Relaxed structures: BiSbSTe2

A uniaxial stress strained BiSbSTe2 along [010]. Positive strain is tensile. Indices refer to the conventional cell of the ordered crystal (Cm). The atoms and the rest of the lattice relaxed, so that the only stress is the imposed one.

BiSbSTe2 (Cm), relaxed in r2SCAN+D3(BJ):
{"group": "Cm", "cell": {"a": 20.279, "b": 4.201, "c": 7.3, "beta": 97.03}, "sites": [["Bi", "2a", 0.0926, 0, 0.7113], ["Bi", "2a", 0.4103, 0, 0.8253], ["S", "2a", 0.3338, 0, 0.1182], ["S", "2a", 0.4993, 0.5, 0.9922], ["Sb", "2a", 0.0918, 0.5, 0.1843], ["Sb", "2a", 0.3969, 0.5, 0.2883], ["Te", "2a", 0.1739, 0, 0.3792], ["Te", "2a", 0.1851, 0.5, 0.9059], ["Te", "2a", 0.3212, 0.5, 0.6038], ["Te", "2a", 0.495, 0, 0.4915]]}

BiSbSTe2 (Cm), relaxed in rVV10:
{"group": "Cm", "cell": {"a": 20.089, "b": 4.295, "c": 7.465, "beta": 97.32}, "sites": [["Bi", "2a", 0.0961, 0, 0.7133], ["Bi", "2a", 0.4074, 0, 0.8248], ["S", "2a", 0.3295, 0, 0.1132], ["S", "2a", 0.4989, 0.5, 0.9927], ["Sb", "2a", 0.0932, 0.5, 0.1869], ["Sb", "2a", 0.3954, 0.5, 0.2853], ["Te", "2a", 0.1783, 0, 0.3812], ["Te", "2a", 0.1898, 0.5, 0.9093], ["Te", "2a", 0.3169, 0.5, 0.6019], ["Te", "2a", 0.4945, 0, 0.4914]]}

BiSbSTe2 (Cm), -2% uniaxial strain along [010], relaxed in r2SCAN+D3(BJ):
{"group": "Cm", "cell": {"a": 20.422, "b": 4.116, "c": 7.335, "beta": 96.31}, "sites": [["Bi", "2a", 0.0891, 0.5, 0.1759], ["Bi", "2a", 0.4076, 0.5, 0.2895], ["S", "2a", 0.0004, 0, 0.0076], ["S", "2a", 0.1664, 0.5, 0.8808], ["Sb", "2a", 0.1035, 0, 0.7113], ["Sb", "2a", 0.4081, 0, 0.816], ["Te", "2a", 0.005, 0.5, 0.5082], ["Te", "2a", 0.1786, 0, 0.3951], ["Te", "2a", 0.3152, 0, 0.0946], ["Te", "2a", 0.3262, 0.5, 0.621]]}

BiSbSTe2 (Cm), -2% uniaxial strain along [010], relaxed in rVV10:
{"group": "Cm", "cell": {"a": 20.245, "b": 4.209, "c": 7.501, "beta": 96.6}, "sites": [["Bi", "2a", 0.0959, 0, 0.712], ["Bi", "2a", 0.408, 0, 0.8241], ["S", "2a", 0.3296, 0, 0.1141], ["S", "2a", 0.4992, 0.5, 0.9934], ["Sb", "2a", 0.0929, 0.5, 0.1862], ["Sb", "2a", 0.3952, 0.5, 0.2859], ["Te", "2a", 0.178, 0, 0.3805], ["Te", "2a", 0.1894, 0.5, 0.9086], ["Te", "2a", 0.3172, 0.5, 0.6033], ["Te", "2a", 0.4946, 0, 0.4918]]}

BiSbSTe2 (Cm), -1% uniaxial strain along [010], relaxed in r2SCAN+D3(BJ):
{"group": "Cm", "cell": {"a": 20.356, "b": 4.158, "c": 7.318, "beta": 96.67}, "sites": [["Bi", "2a", 0.0925, 0, 0.7108], ["Bi", "2a", 0.4106, 0, 0.8248], ["S", "2a", 0.3337, 0, 0.1186], ["S", "2a", 0.4995, 0.5, 0.9923], ["Sb", "2a", 0.0918, 0.5, 0.1842], ["Sb", "2a", 0.3968, 0.5, 0.2885], ["Te", "2a", 0.1738, 0, 0.3791], ["Te", "2a", 0.1849, 0.5, 0.9057], ["Te", "2a", 0.3213, 0.5, 0.6043], ["Te", "2a", 0.495, 0, 0.4917]]}

BiSbSTe2 (Cm), -1% uniaxial strain along [010], relaxed in rVV10:
{"group": "Cm", "cell": {"a": 20.176, "b": 4.252, "c": 7.481, "beta": 96.98}, "sites": [["Bi", "2a", 0.096, 0, 0.7126], ["Bi", "2a", 0.4078, 0, 0.8245], ["S", "2a", 0.3295, 0, 0.1136], ["S", "2a", 0.4991, 0.5, 0.993], ["Sb", "2a", 0.0931, 0.5, 0.1865], ["Sb", "2a", 0.3952, 0.5, 0.2856], ["Te", "2a", 0.1782, 0, 0.381], ["Te", "2a", 0.1895, 0.5, 0.9089], ["Te", "2a", 0.3171, 0.5, 0.6027], ["Te", "2a", 0.4945, 0, 0.4915]]}

BiSbSTe2 (Cm), +1% uniaxial strain along [010], relaxed in r2SCAN+D3(BJ):
{"group": "Cm", "cell": {"a": 20.22, "b": 4.242, "c": 7.281, "beta": 97.41}, "sites": [["Bi", "2a", 0.0927, 0, 0.7119], ["Bi", "2a", 0.4101, 0, 0.8259], ["S", "2a", 0.3339, 0, 0.1177], ["S", "2a", 0.4992, 0.5, 0.992], ["Sb", "2a", 0.0918, 0.5, 0.1846], ["Sb", "2a", 0.3971, 0.5, 0.2879], ["Te", "2a", 0.1739, 0, 0.3795], ["Te", "2a", 0.1852, 0.5, 0.9063], ["Te", "2a", 0.3212, 0.5, 0.603], ["Te", "2a", 0.4949, 0, 0.4913]]}

BiSbSTe2 (Cm), +1% uniaxial strain along [010], relaxed in rVV10:
{"group": "Cm", "cell": {"a": 20.03, "b": 4.338, "c": 7.446, "beta": 97.7}, "sites": [["Bi", "2a", 0.0961, 0, 0.714], ["Bi", "2a", 0.4072, 0, 0.8252], ["S", "2a", 0.3294, 0, 0.1126], ["S", "2a", 0.4989, 0.5, 0.9926], ["Sb", "2a", 0.0933, 0.5, 0.1873], ["Sb", "2a", 0.3955, 0.5, 0.2847], ["Te", "2a", 0.1784, 0, 0.3817], ["Te", "2a", 0.1898, 0.5, 0.9096], ["Te", "2a", 0.3169, 0.5, 0.6012], ["Te", "2a", 0.4945, 0, 0.4911]]}

BiSbSTe2 (Cm), +2% uniaxial strain along [010], relaxed in r2SCAN+D3(BJ):
{"group": "Cm", "cell": {"a": 20.149, "b": 4.284, "c": 7.263, "beta": 97.79}, "sites": [["Bi", "2a", 0.0928, 0, 0.7125], ["Bi", "2a", 0.4098, 0, 0.8263], ["S", "2a", 0.3339, 0, 0.1171], ["S", "2a", 0.4991, 0.5, 0.9917], ["Sb", "2a", 0.0918, 0.5, 0.1849], ["Sb", "2a", 0.3972, 0.5, 0.2875], ["Te", "2a", 0.1739, 0, 0.3798], ["Te", "2a", 0.1853, 0.5, 0.9067], ["Te", "2a", 0.3211, 0.5, 0.6022], ["Te", "2a", 0.4949, 0, 0.4911]]}

BiSbSTe2 (Cm), +2% uniaxial strain along [010], relaxed in rVV10:
{"group": "Cm", "cell": {"a": 19.956, "b": 4.381, "c": 7.428, "beta": 98.05}, "sites": [["Bi", "2a", 0.0962, 0, 0.7148], ["Bi", "2a", 0.4069, 0, 0.8254], ["S", "2a", 0.3294, 0, 0.1121], ["S", "2a", 0.4988, 0.5, 0.9924], ["Sb", "2a", 0.0934, 0.5, 0.1878], ["Sb", "2a", 0.3956, 0.5, 0.2842], ["Te", "2a", 0.1785, 0, 0.3821], ["Te", "2a", 0.19, 0.5, 0.9099], ["Te", "2a", 0.3169, 0.5, 0.6005], ["Te", "2a", 0.4944, 0, 0.4908]]}

BiSbSTe2 (Cm), +2% uniaxial strain along [010], other dimensions held, relaxed in r2SCAN+D3(BJ):
{"group": "Cm", "cell": {"a": 20.284, "b": 4.284, "c": 7.299, "beta": 97.05}, "sites": [["Bi", "2a", 0.0916, 0, 0.7103], ["Bi", "2a", 0.4104, 0, 0.8281], ["S", "2a", 0.3354, 0, 0.122], ["S", "2a", 0.4991, 0.5, 0.9903], ["Sb", "2a", 0.0919, 0.5, 0.1833], ["Sb", "2a", 0.3977, 0.5, 0.2906], ["Te", "2a", 0.1729, 0, 0.3759], ["Te", "2a", 0.1836, 0.5, 0.9015], ["Te", "2a", 0.3223, 0.5, 0.6062], ["Te", "2a", 0.495, 0, 0.4919]]}

BiSbSTe2 (Cm), +2% uniaxial strain along [010], other dimensions held, relaxed in rVV10:
{"group": "Cm", "cell": {"a": 20.101, "b": 4.381, "c": 7.464, "beta": 97.33}, "sites": [["Bi", "2a", 0.095, 0, 0.7128], ["Bi", "2a", 0.4074, 0, 0.8268], ["S", "2a", 0.3309, 0, 0.1164], ["S", "2a", 0.4987, 0.5, 0.991], ["Sb", "2a", 0.0936, 0.5, 0.1868], ["Sb", "2a", 0.396, 0.5, 0.2868], ["Te", "2a", 0.1777, 0, 0.379], ["Te", "2a", 0.1883, 0.5, 0.9053], ["Te", "2a", 0.3178, 0.5, 0.6037], ["Te", "2a", 0.4945, 0, 0.4915]]}
